Relaxed structures: PbCd3Se2Te2

In PbCd3Se2Te2, a fraction x of the Te atoms was replaced by S. Every composition used one cell of 16 atoms with 4 of these sites, and the atoms and the lattice relaxed.

PbCd3Se2Te2 (Pmm2), relaxed in HSE06 (VASP):
{"group": "Pmm2", "cell": {"a": 4.517, "b": 4.632, "c": 13.284}, "sites": [["Cd", "1b", 0, 0.5, 0.1004], ["Cd", "1b", 0, 0.5, 0.6346], ["Cd", "1c", 0.5, 0, 0.8842], ["Pb", "1c", 0.5, 0, 0.3859], ["Se", "1d", 0.5, 0.5, 0.5237], ["Se", "1d", 0.5, 0.5, 0.9902], ["Te", "1a", 0, 0, 0.2238], ["Te", "1a", 0, 0, 0.7572]]}

PbCd3Se2Te2 (Pmm2), relaxed in PBEsol (VASP):
{"group": "Pmm2", "cell": {"a": 4.467, "b": 4.587, "c": 13.162}, "sites": [["Cd", "1b", 0, 0.5, 0.1003], ["Cd", "1b", 0, 0.5, 0.6348], ["Cd", "1c", 0.5, 0, 0.8844], ["Pb", "1c", 0.5, 0, 0.386], ["Se", "1d", 0.5, 0.5, 0.5242], ["Se", "1d", 0.5, 0.5, 0.99], ["Te", "1a", 0, 0, 0.2231], ["Te", "1a", 0, 0, 0.7572]]}

PbCd3Se2Te2 (Pmm2), relaxed in r2SCAN (VASP):
{"group": "Pmm2", "cell": {"a": 4.512, "b": 4.629, "c": 13.275}, "sites": [["Cd", "1b", 0, 0.5, 0.1], ["Cd", "1b", 0, 0.5, 0.6347], ["Cd", "1c", 0.5, 0, 0.8845], ["Pb", "1c", 0.5, 0, 0.3861], ["Se", "1d", 0.5, 0.5, 0.5242], ["Se", "1d", 0.5, 0.5, 0.99], ["Te", "1a", 0, 0, 0.2232], ["Te", "1a", 0, 0, 0.7573]]}

Pb2Cd6Se4Te3S (Fmm2), unstable to distortion according to a learned potential, relaxed in PBEsol (VASP):
{"group": "Fmm2", "cell": {"a": 8.87, "b": 8.975, "c": 25.96}, "sites": [["Cd", "8c", 0, 0.2398, 0.9446], ["Cd", "8c", 0, 0.2485, 0.1852], ["Cd", "8d", 0.2487, 0, 0.5561], ["Pb", "8d", 0.2172, 0, 0.8125], ["S", "4a", 0, 0, 0.8952], ["Se", "8b", 0.25, 0.25, 0.0008], ["Se", "8b", 0.25, 0.25, 0.2418], ["Te", "4a", 0, 0, 0.1208], ["Te", "4a", 0, 0, 0.3805], ["Te", "4a", 0, 0, 0.6217]]}

Pb2Cd6Se4Te3S (Fmm2), unstable to distortion according to a learned potential, relaxed in r2SCAN (VASP):
{"group": "Fmm2", "cell": {"a": 8.956, "b": 9.049, "c": 26.199}, "sites": [["Cd", "8c", 0, 0.2393, 0.9448], ["Cd", "8c", 0, 0.2481, 0.1852], ["Cd", "8d", 0.2485, 0, 0.556], ["Pb", "8d", 0.2177, 0, 0.8125], ["S", "4a", 0, 0, 0.8953], ["Se", "8b", 0.25, 0.25, 0.0008], ["Se", "8b", 0.25, 0.25, 0.2418], ["Te", "4a", 0, 0, 0.1206], ["Te", "4a", 0, 0, 0.3802], ["Te", "4a", 0, 0, 0.6217]]}

PbCd3Se2TeS (Fmm2), unstable to distortion according to a learned potential, relaxed in PBEsol (VASP):
{"group": "Fmm2", "cell": {"a": 8.715, "b": 8.831, "c": 25.786}, "sites": [["Cd", "8c", 0, 0.2324, 0.6794], ["Cd", "8c", 0, 0.235, 0.9467], ["Cd", "8d", 0.2345, 0, 0.5617], ["Pb", "8d", 0.2208, 0, 0.8104], ["S", "4a", 0, 0, 0.6207], ["S", "4a", 0, 0, 0.8935], ["Se", "8b", 0.25, 0.25, 0.0048], ["Se", "8b", 0.25, 0.25, 0.2377], ["Te", "4a", 0, 0, 0.1218], ["Te", "4a", 0, 0, 0.3824]]}

PbCd3Se2TeS (Fmm2), unstable to distortion according to a learned potential, relaxed in r2SCAN (VASP):
{"group": "Fmm2", "cell": {"a": 8.801, "b": 8.901, "c": 26.018}, "sites": [["Cd", "8c", 0, 0.2333, 0.6794], ["Cd", "8c", 0, 0.2346, 0.947], ["Cd", "8d", 0.2339, 0, 0.5617], ["Pb", "8d", 0.2211, 0, 0.8104], ["S", "4a", 0, 0, 0.6209], ["S", "4a", 0, 0, 0.8937], ["Se", "8b", 0.25, 0.25, 0.0048], ["Se", "8b", 0.25, 0.25, 0.2377], ["Te", "4a", 0, 0, 0.1214], ["Te", "4a", 0, 0, 0.3819]]}

Pb2Cd6Se4TeS3 (Fmm2), unstable to distortion according to a learned potential, relaxed in PBEsol (VASP):
{"group": "Fmm2", "cell": {"a": 8.661, "b": 8.788, "c": 25.197}, "sites": [["Cd", "8c", 0, 0.234, 0.4399], ["Cd", "8d", 0.2324, 0, 0.3185], ["Cd", "8d", 0.2446, 0, 0.0583], ["Pb", "8c", 0, 0.2447, 0.6819], ["S", "4a", 0, 0, 0.1143], ["S", "4a", 0, 0, 0.3802], ["S", "4a", 0, 0, 0.6096], ["Se", "8b", 0.25, 0.25, 0.2596], ["Se", "8b", 0.25, 0.25, 0.4998], ["Te", "4a", 0, 0, 0.8795]]}

Pb2Cd6Se4TeS3 (Fmm2), unstable to distortion according to a learned potential, relaxed in r2SCAN (VASP):
{"group": "Fmm2", "cell": {"a": 8.734, "b": 8.859, "c": 25.436}, "sites": [["Cd", "8c", 0, 0.2337, 0.44], ["Cd", "8d", 0.2329, 0, 0.3185], ["Cd", "8d", 0.2448, 0, 0.0582], ["Pb", "8c", 0, 0.2448, 0.682], ["S", "4a", 0, 0, 0.1143], ["S", "4a", 0, 0, 0.38], ["S", "4a", 0, 0, 0.6097], ["Se", "8b", 0.25, 0.25, 0.2595], ["Se", "8b", 0.25, 0.25, 0.4999], ["Te", "4a", 0, 0, 0.8797]]}

PbCd3Se2S2 (Pmm2), relaxed in HSE06 (VASP):
{"group": "Pmm2", "cell": {"a": 4.307, "b": 4.369, "c": 12.589}, "sites": [["Cd", "1b", 0, 0.5, 0.1312], ["Cd", "1c", 0.5, 0, 0.352], ["Cd", "1c", 0.5, 0, 0.8877], ["Pb", "1b", 0, 0.5, 0.6316], ["S", "1a", 0, 0, 0.2404], ["S", "1a", 0, 0, 0.7755], ["Se", "1d", 0.5, 0.5, 0.0082], ["Se", "1d", 0.5, 0.5, 0.4735]]}

PbCd3Se2S2 (Pmm2), relaxed in PBEsol (VASP):
{"group": "Pmm2", "cell": {"a": 4.264, "b": 4.328, "c": 12.474}, "sites": [["Cd", "1a", 0, 0, 0.1315], ["Cd", "1d", 0.5, 0.5, 0.3516], ["Cd", "1d", 0.5, 0.5, 0.8875], ["Pb", "1a", 0, 0, 0.6318], ["S", "1b", 0, 0.5, 0.2403], ["S", "1b", 0, 0.5, 0.7762], ["Se", "1c", 0.5, 0, 0.0082], ["Se", "1c", 0.5, 0, 0.4729]]}

PbCd3Se2S2 (Pmm2), relaxed in r2SCAN (VASP):
{"group": "Pmm2", "cell": {"a": 4.301, "b": 4.364, "c": 12.58}, "sites": [["Cd", "1b", 0, 0.5, 0.1314], ["Cd", "1c", 0.5, 0, 0.3515], ["Cd", "1c", 0.5, 0, 0.8879], ["Pb", "1b", 0, 0.5, 0.6316], ["S", "1a", 0, 0, 0.2402], ["S", "1a", 0, 0, 0.7762], ["Se", "1d", 0.5, 0.5, 0.0084], ["Se", "1d", 0.5, 0.5, 0.4728]]}
